Relaxed structures: Hf4Zr2C3N3

One point defect at a time was put into Hf4Zr2C3N3: N vacancy (site 3 of 3); Hf vacancy (next to 3 C and 3 N). The perfect cell has 24 atoms. Its lattice was held, and the atoms relaxed.

Hf4Zr2C3N3 (Cm), relaxed in r2SCAN:
{"group": "Cm", "cell": {"a": 16.931, "b": 3.26, "c": 5.649, "beta": 109.49}, "sites": [["C", "2a", 0.0816, 0, 0.418], ["C", "2a", 0.0824, 0.5, 0.9124], ["C", "2a", 0.2537, 0.5, 0.7551], ["Hf", "2a", 0.0023, 0.5, 0.5018], ["Hf", "2a", 0.166, 0, 0.8315], ["Hf", "2a", 0.3317, 0, 0.6673], ["Hf", "2a", 0.3322, 0.5, 0.1634], ["N", "2a", 0.2555, 0, 0.2539], ["N", "2a", 0.4131, 0, 0.0845], ["N", "2a", 0.4144, 0.5, 0.5765], ["Zr", "2a", 0.0022, 0, 0.0024], ["Zr", "2a", 0.1658, 0.5, 0.3332]]}

A neutral N vacancy (site 3 of 3) in Hf4Zr2C3N3 (Cm), 24-atom cell, relaxed in r2SCAN:
23
Lattice="0 6.5207 0 1.8828 -3.2603 -5.326 -8.4657 1.6302 0.0025" pbc="T T T"
Zr -6.554 -1.63 -5.315
Zr -6.554 1.631 -5.282
N 0.248 -1.633 -4.867
N 0.248 1.632 -4.869
Hf -1.26 0 -4.457
Hf -1.274 3.258 -4.485
N -2.742 -1.625 -3.979
N -2.737 1.626 -3.978
Zr -4.399 -0.003 -3.554
Zr -4.39 3.265 -3.546
C -6.004 1.632 -3.106
C -5.99 4.888 -3.103
Hf -7.471 0.039 -2.668
Hf -7.469 3.223 -2.667
N -0.656 0 -2.256
Hf -2.239 1.595 -1.761
Hf -2.244 4.924 -1.762
C -3.708 3.262 -1.302
C -3.696 6.52 -1.293
Hf -5.335 1.634 -0.882
Hf -5.354 4.885 -0.898
C -6.904 3.258 -0.463
C -6.908 6.522 -0.46

A neutral N vacancy (site 3 of 3) in Hf4Zr2C3N3 (Cm), 24-atom cell, relaxed in PBE:
23
Lattice="0 6.5398 0 1.8879 -3.2699 -5.3403 -8.4872 1.6349 0.0029" pbc="T T T"
Zr -6.572 -1.635 -5.328
Zr -6.568 1.636 -5.29
N 0.256 -1.637 -4.882
N 0.256 1.636 -4.884
Hf -1.263 0 -4.468
Hf -1.278 3.268 -4.498
N -2.756 -1.631 -3.99
N -2.751 1.632 -3.989
Zr -4.409 -0.004 -3.563
Zr -4.398 3.276 -3.555
C -6.014 1.636 -3.115
C -6.002 4.902 -3.112
Hf -7.489 0.038 -2.674
Hf -7.486 3.233 -2.673
N -0.654 0 -2.258
Hf -2.246 1.6 -1.766
Hf -2.251 4.939 -1.767
C -3.722 3.272 -1.309
C -3.711 6.539 -1.301
Hf -5.348 1.639 -0.883
Hf -5.368 4.9 -0.899
C -6.924 3.269 -0.461
C -6.928 6.54 -0.459

A neutral Hf vacancy (next to 3 C and 3 N) in Hf4Zr2C3N3 (Cm), 24-atom cell, relaxed in r2SCAN:
23
Lattice="0 6.5207 0 1.8828 -3.2603 -5.326 -8.4657 1.6302 0.0025" pbc="T T T"
Zr -6.547 1.644 -5.315
Zr -6.545 4.875 -5.312
N 0.19 -1.634 -5.002
N 0.286 1.634 -4.87
Hf -1.214 -0.034 -4.413
Hf -1.191 3.3 -4.411
N -2.7 -1.627 -3.959
N -2.74 1.624 -4.002
Zr -4.486 -0.002 -3.528
Zr -4.387 3.262 -3.541
C -5.913 1.69 -3.117
C -5.913 4.83 -3.123
Hf -7.504 3.262 -2.657
N -0.755 0.088 -2.243
N -0.748 3.171 -2.242
Hf -2.229 1.627 -1.78
Hf -2.15 4.893 -1.781
C -3.726 3.283 -1.284
C -3.753 6.503 -1.306
Hf -5.374 1.606 -0.928
Hf -5.355 4.908 -0.908
C -6.918 3.26 -0.466
C -6.88 6.523 -0.364

A neutral Hf vacancy (next to 3 C and 3 N) in Hf4Zr2C3N3 (Cm), 24-atom cell, relaxed in PBE:
23
Lattice="0 6.5398 0 1.8879 -3.2699 -5.3403 -8.4872 1.6349 0.0029" pbc="T T T"
Zr -6.565 1.647 -5.327
Zr -6.562 4.891 -5.324
N 0.199 -1.638 -5.008
N 0.292 1.638 -4.883
Hf -1.217 -0.033 -4.426
Hf -1.195 3.308 -4.425
N -2.717 -1.633 -3.973
N -2.754 1.631 -4.012
Zr -4.399 3.272 -3.551
Zr -4.493 -0.002 -3.539
C -5.93 1.69 -3.126
C -5.93 4.85 -3.131
Hf -7.525 3.271 -2.663
N -0.748 0.084 -2.248
N -0.742 3.185 -2.246
Hf -2.235 1.632 -1.786
Hf -2.155 4.907 -1.785
C -3.74 3.291 -1.292
C -3.763 6.522 -1.311
Hf -5.385 1.612 -0.927
Hf -5.369 4.922 -0.909
C -6.934 3.269 -0.462
C -6.901 6.541 -0.37
